Crystal record: Zr3V2MnB6 (Immm)

The starting structure is that of ZrMnSi2 (Immm), with the Mn on one of its sites replaced by V, and Si replaced by B.

VASP relaxed the atoms and the lattice in PBE, with PBE PAW potentials (B, V_pv, Mn_pv, Zr_sv), a 520 eV cutoff, Gaussian smearing of 0.1 eV and 5×5×5 k-points along the computed cell's own vectors. The spins are collinear and spin–orbit coupling is left out, so no moment has an orbital part. An atom's moment is the part within a sphere round it, so the atoms' moments needn't add up to the cell's. In a test, such moments on V to Ni lay typically 0.2 to 0.4 μB from measured ordered moments. In a test, a search of spin orders like the one below ended with antiparallel spins for three in four known antiferromagnets, and with parallel ones for seven in eight ferromagnets.

Computing times, on virtual CPUs of a shared server
Method | k-points | Work | Runs | Total CPU time
PBE (VASP) | 5×5×5 | 1 cell of 24 atoms, relaxed | 8 | 5.4 h
A total includes any relaxation, mostly from another method's geometry, and further runs for band edges, spin states, other properties or references, whose cells and meshes can differ.

A machine-learned potential finds that the relaxed structure, once disturbed, distorts and gains about 150 meV per atom or more. The PBE formation energy is against the pure elements, each relaxed by the same method, and has no fitted corrections. In a test on known compounds, such values lay typically 0.05 eV per atom from measured enthalpies, and over 0.18 in one case of ten. It doesn't show whether the crystal is stable against other compounds.

Property | Method and value
Net spin moment of the 24-atom cell | PBE gives 0.00 μB
Formation energy | PBE gives −0.233 eV/atom
Volume | PBE gives 11.91 Å³ per atom

In PBE the state given has antiparallel spins that cancel, and no gap or one of under 0.1 eV. Its spins started with sizes of 4 μB on Mn. The crystal was first relaxed from a start with parallel spins, and one other pattern of signs was then tried at that geometry. That lay 70 meV per atom of Mn below the first state, so it was relaxed in its turn and is the one given. The first had parallel spins, with a net moment of 2.96 μB for this cell. An order that wasn't tried may lie lower. The relaxation kept the symmetry of the atoms and their starting spins. Any distortions of under 0.02 Å were then averaged out.

The crystal is orthorhombic (Immm). Its 24-atom cell in JSON:
{"lattice_angstrom": [[-5.0439, 0.0, 0.0], [0.0, 6.547, 0.0], [2.522, -3.2735, -8.6532]], "species": ["B", "B", "B", "B", "B", "B", "B", "B", "B", "B", "B", "B", "V", "V", "V", "V", "Mn", "Mn", "Zr", "Zr", "Zr", "Zr", "Zr", "Zr"], "fractional": [[0.1685, 0.0, 0.0], [0.8315, 0.0, 0.0], [0.8025, 0.5, 0.0], [0.1975, 0.5, 0.0], [0.7835, 0.7835, 0.567], [0.2165, 0.2165, 0.433], [0.1943, 0.6943, 0.3886], [0.8057, 0.3057, 0.6114], [0.6325, 0.0042, 0.265], [0.3675, 0.9958, 0.735], [0.3675, 0.7392, 0.735], [0.6325, 0.2608, 0.265], [0.0, 0.0, 0.5], [0.5, 0.0, 0.5], [0.0, 0.5, 0.5], [0.5, 0.5, 0.5], [0.5, 0.2075, 0.0], [0.5, 0.7925, 0.0], [0.9064, 0.1518, 0.8127], [0.0936, 0.8482, 0.1873], [0.0936, 0.3391, 0.1873], [0.9064, 0.6609, 0.8127], [0.3706, 0.3706, 0.7412], [0.6294, 0.6294, 0.2588]]}

Spin moments in μB, in the same order of atoms:
PBE: 0.00 0.00 0.00 0.00 0.00 0.00 0.00 0.00 0.02 −0.02 0.02 −0.02 0.00 0.00 0.00 0.00 2.07 −2.07 −0.08 0.08 −0.08 0.08 0.00 0.00